Relaxed structures: Rb2AgSb

Biaxial strain was applied to Rb2AgSb in the (100) plane. Positive strain is tensile. Indices refer to the conventional cell of the ordered crystal (Cmcm). The atoms and the rest of the lattice relaxed, so that the only stress is the imposed one.

Rb2AgSb (Cmcm), -0.8% biaxial strain in the (100) plane, relaxed in PBEsol (VASP):
{"group": "Cmcm", "cell": {"a": 10.952, "b": 8.261, "c": 6.393}, "sites": [["Ag", "4b", 0, 0.5, 0], ["Rb", "8g", 0.1704, 0.1526, 0.75], ["Sb", "4c", 0, 0.2412, 0.25]]}

Rb2AgSb (Cmcm), +0.8% biaxial strain in the (100) plane, relaxed in PBEsol (VASP):
{"group": "Cmcm", "cell": {"a": 10.874, "b": 8.394, "c": 6.496}, "sites": [["Ag", "4b", 0, 0.5, 0], ["Rb", "8g", 0.17, 0.151, 0.75], ["Sb", "4c", 0, 0.2462, 0.25]]}

Rb2AgSb (Cmcm), +1.6% biaxial strain in the (100) plane, relaxed in PBEsol (VASP):
{"group": "Cmcm", "cell": {"a": 10.841, "b": 8.461, "c": 6.547}, "sites": [["Ag", "4b", 0, 0.5, 0], ["Rb", "8g", 0.1699, 0.1504, 0.75], ["Sb", "4c", 0, 0.2487, 0.25]]}

Rb2AgSb (Cmcm), +1.6% biaxial strain in the (100) plane, other dimensions held, relaxed in PBEsol (VASP):
{"group": "Cmcm", "cell": {"a": 10.911, "b": 8.461, "c": 6.547}, "sites": [["Ag", "4b", 0, 0.5, 0], ["Rb", "8g", 0.1697, 0.1512, 0.75], ["Sb", "4c", 0, 0.2486, 0.25]]}
